Relaxed structures: Sr2MgZn

In Sr2MgZn, a fraction x of the Zn atoms was replaced by Cu. Every composition used one cell of 12 atoms with 3 of these sites, and the atoms and the lattice relaxed.

Sr2MgZn (Cmmm), relaxed in r2SCAN (our DFT code):
{"group": "Cmmm", "cell": {"a": 5.542, "b": 5.569, "c": 8.534}, "sites": [["Mg", "2b", 0, 0.5, 0], ["Sr", "4k", 0, 0, 0.2777], ["Zn", "2c", 0, 0.5, 0.5]]}

Sr2MgZn (Cmmm), relaxed in PBEsol (our DFT code):
{"group": "Cmmm", "cell": {"a": 5.479, "b": 5.501, "c": 8.332}, "sites": [["Mg", "2b", 0, 0.5, 0], ["Sr", "4k", 0, 0, 0.2764], ["Zn", "2c", 0, 0.5, 0.5]]}

Sr2MgZn (Cmmm), relaxed in MS-PBEl (VASP):
{"group": "Cmmm", "cell": {"a": 5.606, "b": 5.625, "c": 8.7}, "sites": [["Mg", "2b", 0, 0.5, 0], ["Sr", "4k", 0, 0, 0.2774], ["Zn", "2c", 0, 0.5, 0.5]]}

Sr2MgZn (Cmmm), relaxed in HSE06 (our DFT code):
{"group": "Cmmm", "cell": {"a": 5.61, "b": 5.644, "c": 8.543}, "sites": [["Mg", "2b", 0, 0.5, 0], ["Sr", "4k", 0, 0, 0.2738], ["Zn", "2c", 0, 0.5, 0.5]]}

Sr6Mg3Zn2Cu (Cmmm), relaxed in PBEsol (our DFT code):
{"group": "Cmmm", "cell": {"a": 5.418, "b": 16.285, "c": 8.395}, "sites": [["Cu", "2c", 0, 0.5, 0.5], ["Mg", "2b", 0, 0.5, 0], ["Mg", "4i", 0, 0.1672, 0], ["Sr", "4k", 0, 0, 0.2823], ["Sr", "8n", 0, 0.3356, 0.2793], ["Zn", "4j", 0, 0.1716, 0.5]]}

Sr6Mg3Zn2Cu (Cmmm), relaxed in HSE06 (our DFT code):
{"group": "Cmmm", "cell": {"a": 5.561, "b": 16.772, "c": 8.577}, "sites": [["Cu", "2c", 0, 0.5, 0.5], ["Mg", "2b", 0, 0.5, 0], ["Mg", "4i", 0, 0.1663, 0], ["Sr", "4k", 0, 0, 0.2781], ["Sr", "8n", 0, 0.3347, 0.2756], ["Zn", "4j", 0, 0.1724, 0.5]]}

Sr6Mg3ZnCu2 (Cmmm), relaxed in PBEsol (our DFT code):
{"group": "Cmmm", "cell": {"a": 5.417, "b": 16.24, "c": 8.254}, "sites": [["Cu", "4j", 0, 0.1628, 0.5], ["Mg", "2b", 0, 0.5, 0], ["Mg", "4i", 0, 0.1663, 0], ["Sr", "4k", 0, 0, 0.2798], ["Sr", "8n", 0, 0.3312, 0.2825], ["Zn", "2c", 0, 0.5, 0.5]]}

Sr6Mg3ZnCu2 (Cmmm), relaxed in HSE06 (our DFT code):
{"group": "Cmmm", "cell": {"a": 5.605, "b": 16.882, "c": 8.303}, "sites": [["Cu", "4j", 0, 0.1629, 0.5], ["Mg", "2b", 0, 0.5, 0], ["Mg", "4i", 0, 0.1668, 0], ["Sr", "4k", 0, 0, 0.2735], ["Sr", "8n", 0, 0.3318, 0.2755], ["Zn", "2c", 0, 0.5, 0.5]]}

Sr2MgCu (Cmmm), relaxed in r2SCAN (our DFT code):
{"group": "Cmmm", "cell": {"a": 5.442, "b": 5.45, "c": 8.423}, "sites": [["Cu", "2c", 0, 0.5, 0.5], ["Mg", "2b", 0, 0.5, 0], ["Sr", "4k", 0, 0, 0.284]]}

Sr2MgCu (Cmmm), relaxed in PBEsol (our DFT code):
{"group": "Cmmm", "cell": {"a": 5.348, "b": 5.353, "c": 8.339}, "sites": [["Cu", "2c", 0, 0.5, 0.5], ["Mg", "2b", 0, 0.5, 0], ["Sr", "4k", 0, 0, 0.2855]]}

Sr2MgCu (Cmmm), relaxed in MS-PBEl (VASP):
{"group": "Cmmm", "cell": {"a": 5.522, "b": 5.532, "c": 8.458}, "sites": [["Cu", "2c", 0, 0.5, 0.5], ["Mg", "2b", 0, 0.5, 0], ["Sr", "4k", 0, 0, 0.2821]]}

Sr2MgCu (Cmmm), relaxed in HSE06 (our DFT code):
{"group": "Cmmm", "cell": {"a": 5.581, "b": 5.592, "c": 8.302}, "sites": [["Cu", "2c", 0, 0.5, 0.5], ["Mg", "2b", 0, 0.5, 0], ["Sr", "4k", 0, 0, 0.2753]]}
